Relaxed structures from a DFT study of interstitial Fe in Si3N4 (P63/m)

They can include metastable forms, forms that only their symmetry keeps from distorting, and reference structures, such as a clean host or a free molecule. Many lattices were held, and may come from another functional.

A supercell with the defect (1 Fe, 48 N and 36 Si atoms, charge +1, net moment 3 μB), relaxed in r2SCAN:
85
Lattice="3.8027 -6.5864 5.8111 -7.6053 0 5.8111 -3.8027 -6.5864 -5.8111" pbc="T T T"
Fe -3.803 -6.586 -2.906
N -2.824 -8.698 -2.178
N -6.12 -6.379 -2.178
N -2.464 -4.683 -2.178
N -1.021 -10.992 -0.734
Si -3.602 -9.263 -0.709
N -5.186 -8.565 -0.711
N -9.008 -6.792 -0.733
N -1.398 -6.795 -0.711
Si -6.221 -5.422 -0.709
Si -1.585 -5.074 -0.709
N -4.824 -4.399 -0.711
N -1.378 -1.975 -0.734
Si -0.201 -10.497 0.709
N -7.609 -8.779 0.734
N -2.781 -8.767 0.734
N -0.001 -8.786 0.734
Si -6.019 -8.106 0.74
Si -8.99 -7.75 0.709
Si -1.379 -7.746 0.74
N -6.202 -6.381 0.734
N -2.425 -4.611 0.734
Si -4.01 -3.907 0.74
N -3.798 -2.194 0.734
Si -2.217 -1.512 0.709
Si -2.442 -12.019 2.161
Si -5.398 -11.654 2.174
N -0.979 -11.061 2.178
N -3.804 -10.975 2.18
Si -3.597 -9.255 2.186
N -5.178 -8.554 2.186
N -9.091 -6.794 2.178
N -1.411 -6.793 2.186
Si -6.217 -5.43 2.186
Si 1.384 -5.434 2.174
Si -1.594 -5.074 2.186
Si -9.188 -5.048 2.161
N -7.603 -4.391 2.18
N -4.819 -4.412 2.186
N -0.001 -4.393 2.179
Si -7.393 -2.671 2.174
Si 0.222 -2.692 2.161
N -1.339 -1.903 2.178
N -6.23 -11.205 3.625
Si -7.811 -10.504 3.625
Si -0.222 -10.481 3.65
N -7.604 -8.784 3.632
N -2.775 -8.772 3.633
N 0.001 -8.78 3.632
Si -6.01 -8.105 3.637
Si 1.594 -8.099 3.625
Si -8.966 -7.74 3.65
Si -1.384 -7.738 3.638
N -6.21 -6.383 3.633
N 1.411 -6.379 3.625
N -2.423 -4.603 3.633
Si -4.015 -3.916 3.637
N -6.589 -2.175 3.626
N -3.805 -2.195 3.631
Si -2.22 -1.538 3.65
Si -5.191 -1.156 3.625
Si -5.389 -11.654 5.071
N -3.799 -10.98 5.077
Si -3.59 -9.26 5.085
N -5.176 -8.558 5.086
N -1.409 -6.79 5.086
Si -6.224 -5.433 5.085
Si 1.379 -5.426 5.071
Si -1.593 -5.066 5.085
N -7.61 -4.392 5.077
N -4.824 -4.411 5.086
N 0.001 -4.386 5.077
Si -7.398 -2.679 5.071
N -6.222 -11.194 6.522
N -2.781 -8.762 6.536
Si -6.012 -8.107 6.537
Si -1.381 -7.74 6.537
N -6.197 -6.383 6.536
N 1.398 -6.378 6.522
N -2.429 -4.614 6.536
Si -4.015 -3.912 6.537
N -6.584 -2.187 6.522
N -5.182 -8.569 7.99
N -1.396 -6.79 7.99
N -4.83 -4.4 7.989

A supercell with the defect (1 Fe, 120 N and 90 Si atoms, charge +1, net moment 3 μB), relaxed in r2SCAN:
211
Lattice="0 -13.1728 0 -11.408 -6.5864 0 0 0 -14.5277" pbc="T T T"
N -10.034 -17.794 -13.804
N -11.404 -15.37 -13.803
N -3.803 -15.363 -13.803
N -6.587 -15.35 -13.802
Si -9.813 -14.69 -13.799
Si -5.187 -14.326 -13.799
N -10 -12.966 -13.802
N -2.389 -12.965 -13.804
N -6.229 -11.202 -13.802
Si -7.816 -10.502 -13.799
Si -0.208 -10.499 -13.799
N -10.394 -8.759 -13.804
N -7.609 -8.785 -13.803
N -2.785 -8.756 -13.798
Si -6.021 -8.109 -13.787
Si -8.989 -7.743 -13.799
Si -1.374 -7.746 -13.787
N -6.191 -6.383 -13.798
N -2.432 -4.62 -13.797
Si -4.012 -3.903 -13.787
Si -2.211 -1.517 -13.799
N -3.802 -10.977 -12.353
N -7.605 -4.391 -12.353
N 0 -4.391 -12.353
Si -9.197 -18.242 -12.348
Si -7.395 -15.847 -12.346
N -8.979 -15.141 -12.348
N -5.214 -13.378 -12.348
Si -10.026 -12.017 -12.346
Si -2.419 -12.017 -12.348
Si -5.394 -11.654 -12.346
N -8.623 -10.999 -12.348
N -1.018 -10.996 -12.35
Si -11.2 -9.26 -12.348
Si -3.594 -9.262 -12.342
N -5.178 -8.558 -12.344
N -9.014 -6.793 -12.35
N -1.408 -6.792 -12.344
Si -6.224 -5.43 -12.342
Si -1.59 -5.068 -12.342
N -4.822 -4.409 -12.344
N -1.376 -1.97 -12.35
N -10.033 -17.791 -10.897
N -6.587 -15.349 -10.895
Si -9.816 -14.691 -10.894
Si -5.185 -14.328 -10.894
N -9.999 -12.967 -10.895
N -2.392 -12.966 -10.897
N -6.23 -11.203 -10.895
Si -7.815 -10.499 -10.894
Si -0.209 -10.499 -10.895
N -10.391 -8.761 -10.897
N -7.606 -8.782 -10.895
N -2.783 -8.762 -10.895
N 0.001 -8.782 -10.895
Si -6.016 -8.106 -10.892
Si -8.988 -7.742 -10.895
Si -1.38 -7.743 -10.892
N -6.196 -6.381 -10.895
N -2.428 -4.616 -10.895
Si -4.012 -3.91 -10.892
N -3.803 -2.194 -10.895
Si -2.211 -1.518 -10.895
Si -9.197 -18.241 -9.444
Si -7.396 -15.847 -9.443
N -8.98 -15.141 -9.442
N -5.213 -13.379 -9.442
Si -10.026 -12.017 -9.443
Si -2.42 -12.017 -9.444
Si -5.394 -11.655 -9.443
N -8.623 -10.998 -9.442
N -3.803 -10.978 -9.443
N -1.018 -10.997 -9.443
Si -11.198 -9.26 -9.444
Si -3.593 -9.263 -9.446
N -5.177 -8.557 -9.443
N -9.014 -6.793 -9.443
N -1.409 -6.791 -9.443
Si -6.225 -5.43 -9.446
Si -1.59 -5.067 -9.446
N -7.606 -4.391 -9.443
N -4.822 -4.411 -9.443
N 0.001 -4.39 -9.443
N -1.375 -1.97 -9.443
N -10.034 -17.791 -7.99
N -6.587 -15.35 -7.989
Si -9.816 -14.69 -7.991
Si -5.186 -14.329 -7.991
N -10 -12.966 -7.989
N -2.392 -12.967 -7.99
N -6.229 -11.203 -7.989
Si -7.814 -10.499 -7.991
Si -0.21 -10.499 -7.992
N -10.39 -8.76 -7.99
N -7.605 -8.782 -7.985
N -2.783 -8.763 -7.995
N 0 -8.781 -7.985
Si -6.015 -8.105 -7.996
Si -8.987 -7.742 -7.992
Si -1.381 -7.743 -7.996
N -6.198 -6.381 -7.995
N -2.427 -4.615 -7.995
Si -4.012 -3.911 -7.996
N -3.803 -2.195 -7.985
Si -2.211 -1.519 -7.992
Si -3.593 -9.269 -6.552
Si -6.231 -5.427 -6.552
Si -1.584 -5.063 -6.552
Si -9.2 -18.242 -6.54
N -7.61 -17.562 -6.536
Si -7.398 -15.846 -6.54
N -8.98 -15.138 -6.535
N -5.217 -13.381 -6.535
Si -10.024 -12.016 -6.54
Si -2.418 -12.02 -6.54
Si -5.394 -11.656 -6.54
N -11.404 -10.975 -6.536
N -8.62 -11 -6.535
N -3.802 -10.982 -6.536
N -1.018 -10.996 -6.536
Si -11.198 -9.257 -6.54
N -5.173 -8.553 -6.541
N -9.013 -6.793 -6.536
N -1.415 -6.79 -6.541
N -4.82 -4.416 -6.541
N -1.376 -1.97 -6.536
N -10.036 -17.79 -5.083
N -6.583 -15.359 -5.082
Si -9.815 -14.688 -5.086
Si -5.189 -14.329 -5.086
N -10.01 -12.965 -5.082
N -2.391 -12.969 -5.083
N -6.223 -11.194 -5.082
Si -7.813 -10.502 -5.086
Si -0.211 -10.497 -5.086
N -10.389 -8.759 -5.083
N -7.601 -8.785 -5.076
N -2.778 -8.776 -5.098
N 0 -8.777 -5.076
Si -6.02 -8.101 -5.104
Si -8.985 -7.741 -5.086
Si -1.382 -7.75 -5.104
N -6.211 -6.379 -5.098
N -2.419 -4.604 -5.098
Si -4.005 -3.909 -5.104
N -3.807 -2.198 -5.076
Si -2.212 -1.521 -5.086
Si -9.202 -18.241 -3.634
N -7.608 -17.562 -3.627
Si -7.399 -15.842 -3.632
N -8.98 -15.138 -3.631
N -5.216 -13.38 -3.631
Si -10.02 -12.017 -3.632
Si -2.417 -12.021 -3.634
Si -5.397 -11.66 -3.632
N -11.405 -10.976 -3.627
N -8.62 -11 -3.631
N -3.803 -10.98 -3.627
N -1.026 -10.985 -3.63
Si -11.196 -9.256 -3.634
Si -3.579 -9.28 -3.65
N -5.14 -8.49 -3.633
N -9.001 -6.791 -3.63
N -1.486 -6.793 -3.633
Si -6.247 -5.433 -3.65
Si -1.582 -5.046 -3.65
N -4.782 -4.476 -3.633
N -1.381 -1.982 -3.63
Fe -3.803 -6.586 -2.906
N -10.034 -17.794 -2.18
N -11.405 -15.37 -2.184
N -6.579 -15.36 -2.181
N -3.802 -15.365 -2.183
Si -9.811 -14.69 -2.177
Si -5.188 -14.324 -2.177
N -10.013 -12.968 -2.181
N -2.389 -12.965 -2.18
N -6.224 -11.19 -2.181
Si -7.817 -10.504 -2.177
Si -0.206 -10.504 -2.179
N -10.393 -8.759 -2.18
N -7.608 -8.783 -2.184
N -2.823 -8.697 -2.178
Si -6.023 -8.126 -2.161
Si -8.994 -7.742 -2.179
Si -1.359 -7.739 -2.161
N -6.12 -6.38 -2.178
N -2.465 -4.683 -2.178
Si -4.026 -3.893 -2.161
Si -2.208 -1.513 -2.179
Si -9.199 -18.244 -0.725
Si -7.394 -15.849 -0.724
N -8.977 -15.142 -0.728
N -5.214 -13.376 -0.728
Si -10.029 -12.018 -0.724
Si -2.417 -12.017 -0.725
Si -5.393 -11.652 -0.724
N -8.625 -11 -0.728
N -3.798 -10.975 -0.734
N -1.022 -10.986 -0.729
Si -11.201 -9.257 -0.725
Si -3.6 -9.264 -0.707
N -5.186 -8.569 -0.713
N -9.003 -6.795 -0.729
N -1.394 -6.794 -0.713
Si -6.223 -5.423 -0.707
Si -1.585 -5.072 -0.707
N -7.606 -4.396 -0.734
N -4.828 -4.397 -0.713
N -0.004 -4.388 -0.734
N -1.383 -1.978 -0.729

A supercell with the defect (1 Fe, 48 N and 36 Si atoms, charge +1, net moment 3 μB), relaxed in HSE06:
85
Lattice="3.7991 -6.5802 5.8041 -7.5982 0 5.8041 -3.7991 -6.5802 -5.8041" pbc="T T T"
Fe -3.799 -6.58 -2.902
N -2.818 -8.69 -2.175
N -6.116 -6.374 -2.175
N -2.462 -4.676 -2.175
N -1.022 -10.982 -0.732
Si -3.596 -9.254 -0.709
N -5.18 -8.556 -0.711
N -9 -6.784 -0.732
N -1.397 -6.788 -0.711
Si -6.216 -5.419 -0.709
Si -1.585 -5.067 -0.709
N -4.82 -4.396 -0.711
N -1.376 -1.974 -0.732
Si -0.203 -10.486 0.709
N -7.602 -8.771 0.734
N -2.777 -8.759 0.733
N -0.001 -8.778 0.733
Si -6.013 -8.1 0.738
Si -8.98 -7.741 0.709
Si -1.376 -7.738 0.739
N -6.197 -6.376 0.732
N -2.423 -4.606 0.733
Si -4.008 -3.903 0.738
N -3.794 -2.192 0.733
Si -2.214 -1.513 0.709
Si -2.443 -12.008 2.16
Si -5.394 -11.641 2.172
N -0.981 -11.05 2.176
N -3.801 -10.964 2.178
Si -3.591 -9.246 2.183
N -5.172 -8.546 2.183
N -9.08 -6.786 2.176
N -1.41 -6.786 2.183
Si -6.212 -5.427 2.183
Si 1.381 -5.431 2.171
Si -1.594 -5.067 2.183
Si -9.178 -5.041 2.16
N -7.594 -4.386 2.178
N -4.816 -4.408 2.183
N -0.002 -4.39 2.178
Si -7.384 -2.669 2.172
Si 0.224 -2.691 2.16
N -1.337 -1.904 2.176
N -6.226 -11.194 3.622
Si -7.806 -10.494 3.622
Si -0.224 -10.469 3.645
N -7.596 -8.777 3.627
N -2.771 -8.764 3.629
N 0.002 -8.77 3.627
Si -6.003 -8.1 3.633
Si 1.594 -8.093 3.622
Si -8.954 -7.732 3.645
Si -1.381 -7.729 3.633
N -6.204 -6.379 3.628
N 1.41 -6.375 3.622
N -2.422 -4.598 3.628
Si -4.013 -3.911 3.633
N -6.582 -2.172 3.622
N -3.803 -2.194 3.627
Si -2.219 -1.539 3.645
Si -5.185 -1.153 3.622
Si -5.384 -11.641 5.066
N -3.796 -10.97 5.071
Si -3.585 -9.252 5.079
N -5.17 -8.551 5.08
N -1.407 -6.781 5.08
Si -6.22 -5.43 5.079
Si 1.376 -5.423 5.066
Si -1.592 -5.058 5.079
N -7.603 -4.388 5.071
N -4.821 -4.407 5.08
N 0.001 -4.382 5.071
Si -7.389 -2.677 5.066
N -6.218 -11.184 6.516
N -2.777 -8.753 6.529
Si -6.006 -8.102 6.53
Si -1.378 -7.731 6.53
N -6.192 -6.379 6.529
N 1.397 -6.373 6.516
N -2.429 -4.609 6.529
Si -4.013 -3.908 6.529
N -6.577 -2.184 6.516
N -5.176 -8.562 7.98
N -1.394 -6.781 7.98
N -4.827 -4.397 7.98

A supercell with the defect (1 Fe, 48 N and 36 Si atoms, charge +1, net moment 3 μB), relaxed in PBEsol:
85
Lattice="3.8129 -6.6042 5.8211 -7.6259 0 5.8211 -3.8129 -6.6042 -5.8211" pbc="T T T"
Fe -3.813 -6.604 -2.91
N -2.833 -8.702 -2.178
N -6.119 -6.404 -2.179
N -2.486 -4.707 -2.178
N -1.037 -11.022 -0.738
Si -3.6 -9.287 -0.707
N -5.194 -8.599 -0.706
N -9.027 -6.799 -0.738
N -1.395 -6.803 -0.706
Si -6.243 -5.447 -0.707
Si -1.595 -5.078 -0.707
N -4.85 -4.411 -0.706
N -1.375 -1.991 -0.738
Si -0.213 -10.525 0.707
N -7.631 -8.802 0.738
N -2.776 -8.79 0.739
N 0 -8.812 0.738
Si -6.033 -8.14 0.744
Si -9.008 -7.762 0.707
Si -1.373 -7.759 0.744
N -6.225 -6.409 0.738
N -2.438 -4.613 0.739
Si -4.033 -3.914 0.744
N -3.807 -2.199 0.738
Si -2.217 -1.526 0.707
Si -2.449 -12.067 2.164
Si -5.414 -11.672 2.177
N -0.979 -11.11 2.179
N -3.809 -11.007 2.184
Si -3.594 -9.284 2.192
N -5.185 -8.588 2.192
N -9.133 -6.805 2.179
N -1.408 -6.801 2.192
Si -6.243 -5.453 2.192
Si 1.377 -5.456 2.177
Si -9.226 -5.053 2.164
Si -1.601 -5.075 2.192
N -7.628 -4.406 2.184
N -4.845 -4.424 2.192
N -0.002 -4.399 2.184
Si -7.402 -2.684 2.177
Si 0.237 -2.692 2.164
N -1.327 -1.897 2.179
N -6.253 -11.224 3.63
Si -7.845 -10.528 3.63
N -7.63 -8.805 3.638
N -2.769 -8.797 3.64
N 0.002 -8.809 3.638
Si -6.025 -8.14 3.645
Si 1.601 -8.134 3.63
Si -1.376 -7.752 3.645
N -6.234 -6.412 3.64
N 1.408 -6.408 3.63
N -2.436 -4.603 3.64
Si -4.037 -3.92 3.645
N -6.594 -2.18 3.63
N -3.81 -2.198 3.638
Si -5.195 -1.151 3.63
Si -0.236 -10.517 3.658
Si -8.989 -7.745 3.658
Si -2.213 -1.551 3.658
Si -5.406 -11.672 5.078
N -3.808 -11.011 5.084
Si -3.587 -9.288 5.094
N -5.182 -8.591 5.095
N -1.408 -6.797 5.095
Si -6.25 -5.458 5.094
Si 1.373 -5.45 5.077
Si -1.601 -5.066 5.094
N -7.632 -4.405 5.084
N -4.848 -4.425 5.095
N 0.001 -4.396 5.084
Si -7.406 -2.69 5.078
N -6.245 -11.214 6.528
N -2.777 -8.783 6.548
Si -6.024 -8.142 6.549
Si -1.375 -7.751 6.549
N -6.218 -6.411 6.548
N 1.395 -6.405 6.528
N -2.443 -4.618 6.548
Si -4.039 -3.92 6.549
N -6.589 -2.193 6.528
N -5.19 -8.605 8.003
N -1.391 -6.796 8.003
N -4.857 -4.412 8.003
